Relaxed structures: SnGe2

Biaxial strain was applied to SnGe2 in the (001) plane. Positive strain is tensile. Indices refer to the conventional cell of the ordered crystal (C2/m). On the cubic axes of the simpler crystal in which Ge and Sn aren't told apart, (001) is of the type {311}. The atoms and the rest of the lattice relaxed, so that the only stress is the imposed one.

SnGe2 (C2/m), +1% biaxial strain in the (001) plane, relaxed in PBEsol (GPAW):
{"group": "C2/m", "cell": {"a": 14.021, "b": 4.26, "c": 5.948, "beta": 114.76}, "sites": [["Ge", "4i", 0.0848, 0, 0.9822], ["Ge", "4i", 0.2438, 0, 0.3802], ["Sn", "4i", 0.0908, 0.5, 0.7272]]}

SnGe2 (C2/m), +2% biaxial strain in the (001) plane, relaxed in PBEsol (GPAW):
{"group": "C2/m", "cell": {"a": 14.055, "b": 4.303, "c": 5.912, "beta": 113.97}, "sites": [["Ge", "4i", 0.0851, 0, 0.9824], ["Ge", "4i", 0.2434, 0, 0.38], ["Sn", "4i", 0.0904, 0.5, 0.727]]}

SnGe2 (C2/m), +3% biaxial strain in the (001) plane, relaxed in PBEsol (GPAW):
{"group": "C2/m", "cell": {"a": 14.092, "b": 4.345, "c": 5.876, "beta": 113.18}, "sites": [["Ge", "4i", 0.0853, 0, 0.9825], ["Ge", "4i", 0.243, 0, 0.3798], ["Sn", "4i", 0.0901, 0.5, 0.7268]]}

SnGe2 (C2/m), +3% biaxial strain in the (001) plane, other dimensions held, relaxed in PBEsol (GPAW):
{"group": "C2/m", "cell": {"a": 14.163, "b": 4.345, "c": 6.016, "beta": 114.08}, "sites": [["Ge", "4i", 0.0852, 0, 0.9824], ["Ge", "4i", 0.2436, 0, 0.3798], ["Sn", "4i", 0.0902, 0.5, 0.7274]]}
